Relaxed structures: Ta2GaC

In Ta2GaC, every Ga atom was replaced by Al, Si or Zn. Each began in the structure of Ta2GaC, and the atoms and the lattice relaxed within its symmetry.

Ta2GaC (R-3m), relaxed in LDA (GPAW):
{"group": "R-3m", "cell": {"a": 3.086, "c": 20.174}, "sites": [["C", "3b", 0, 0, 0.5], ["Ga", "3a", 0, 0, 0], ["Ta", "6c", 0, 0, 0.2256]]}

Ta2GaC (R-3m), relaxed in TM (VASP):
{"group": "R-3m", "cell": {"a": 3.106, "c": 20.44}, "sites": [["C", "3b", 0, 0, 0.5], ["Ga", "3a", 0, 0, 0], ["Ta", "6c", 0, 0, 0.2256]]}

Ta2GaC (R-3m), relaxed in r2SCAN+D3(BJ) (our DFT code):
{"group": "R-3m", "cell": {"a": 3.109, "c": 20.335}, "sites": [["C", "3b", 0, 0, 0.5], ["Ga", "3a", 0, 0, 0], ["Ta", "6c", 0, 0, 0.2258]]}

Ta2AlC (R-3m), relaxed in r2SCAN (our DFT code):
{"group": "R-3m", "cell": {"a": 3.083, "c": 21.238}, "sites": [["Al", "3a", 0, 0, 0], ["C", "3b", 0, 0, 0.5], ["Ta", "6c", 0, 0, 0.2247]]}

Ta2AlC (R-3m), relaxed in LDA (GPAW):
{"group": "R-3m", "cell": {"a": 3.056, "c": 20.912}, "sites": [["Al", "3a", 0, 0, 0], ["C", "3b", 0, 0, 0.5], ["Ta", "6c", 0, 0, 0.2246]]}

Ta2AlC (R-3m), relaxed in r2SCAN+D3(BJ) (our DFT code):
{"group": "R-3m", "cell": {"a": 3.07, "c": 21.148}, "sites": [["Al", "3a", 0, 0, 0], ["C", "3b", 0, 0, 0.5], ["Ta", "6c", 0, 0, 0.225]]}

Ta2AlC (R-3m), relaxed in HSE06 (our DFT code):
{"group": "R-3m", "cell": {"a": 3.086, "c": 21.157}, "sites": [["Al", "3a", 0, 0, 0], ["C", "3b", 0, 0, 0.5], ["Ta", "6c", 0, 0, 0.2243]]}

Ta2SiC (R-3m), unstable to distortion according to a learned potential, relaxed in LDA (GPAW):
{"group": "R-3m", "cell": {"a": 3.092, "c": 19.599}, "sites": [["C", "3b", 0, 0, 0.5], ["Si", "3a", 0, 0, 0], ["Ta", "6c", 0, 0, 0.2272]]}

Ta2SiC (R-3m), unstable to distortion according to a learned potential, relaxed in r2SCAN+D3(BJ) (our DFT code):
{"group": "R-3m", "cell": {"a": 3.122, "c": 19.633}, "sites": [["C", "3b", 0, 0, 0.5], ["Si", "3a", 0, 0, 0], ["Ta", "6c", 0, 0, 0.2276]]}

Ta2SiC (R-3m), unstable to distortion according to a learned potential, relaxed in HSE06 (our DFT code):
{"group": "R-3m", "cell": {"a": 3.123, "c": 19.798}, "sites": [["C", "3b", 0, 0, 0.5], ["Si", "3a", 0, 0, 0], ["Ta", "6c", 0, 0, 0.2267]]}

Ta2ZnC (R-3m), relaxed in LDA (GPAW):
{"group": "R-3m", "cell": {"a": 3.061, "c": 20.144}, "sites": [["C", "3b", 0, 0, 0.5], ["Ta", "6c", 0, 0, 0.2268], ["Zn", "3a", 0, 0, 0]]}

Ta2ZnC (R-3m), relaxed in r2SCAN+D3(BJ) (our DFT code):
{"group": "R-3m", "cell": {"a": 3.08, "c": 20.45}, "sites": [["C", "3b", 0, 0, 0.5], ["Ta", "6c", 0, 0, 0.2267], ["Zn", "3a", 0, 0, 0]]}

Ta2SiC (R-3m), held on the lattice of Ta2GaC, relaxed in r2SCAN (our DFT code):
{"group": "R-3m", "cell": {"a": 3.122, "c": 20.43}, "sites": [["C", "3b", 0, 0, 0.5], ["Si", "3a", 0, 0, 0], ["Ta", "6c", 0, 0, 0.2265]]}

Ta2SiC (R-3m), held on the lattice of Ta2GaC, relaxed in PBEsol (our DFT code):
{"group": "R-3m", "cell": {"a": 3.107, "c": 20.333}, "sites": [["C", "3b", 0, 0, 0.5], ["Si", "3a", 0, 0, 0], ["Ta", "6c", 0, 0, 0.2265]]}

Ta2SiC (R-3m), held on the lattice of Ta2GaC, relaxed in LDA (GPAW):
{"group": "R-3m", "cell": {"a": 3.086, "c": 20.174}, "sites": [["C", "3b", 0, 0, 0.5], ["Si", "3a", 0, 0, 0], ["Ta", "6c", 0, 0, 0.2265]]}

Ta2SiC (R-3m), held on the lattice of Ta2GaC, relaxed in r2SCAN+D3(BJ) (our DFT code):
{"group": "R-3m", "cell": {"a": 3.109, "c": 20.335}, "sites": [["C", "3b", 0, 0, 0.5], ["Si", "3a", 0, 0, 0], ["Ta", "6c", 0, 0, 0.2268]]}

Ta2SiC (R-3m), held on the lattice of Ta2GaC, relaxed in HSE06 (our DFT code):
{"group": "R-3m", "cell": {"a": 3.114, "c": 20.527}, "sites": [["C", "3b", 0, 0, 0.5], ["Si", "3a", 0, 0, 0], ["Ta", "6c", 0, 0, 0.2259]]}
